Relaxed structures: CoCuIn

In CoCuIn, every In atom was replaced by Sn or Pt. Each began in the structure of CoCuIn, and the atoms and the lattice relaxed within its symmetry.

CoCuPt (P63/mmc), held on the lattice of CoCuIn, spin-polarized, relaxed in PBEsol (GPAW):
{"group": "P6_3/mmc", "cell": {"a": 4.31, "c": 5.194}, "sites": [["Co", "2a", 0, 0, 0], ["Cu", "2c", "1/3", "2/3", 0.25], ["Pt", "2d", "1/3", "2/3", 0.75]]}
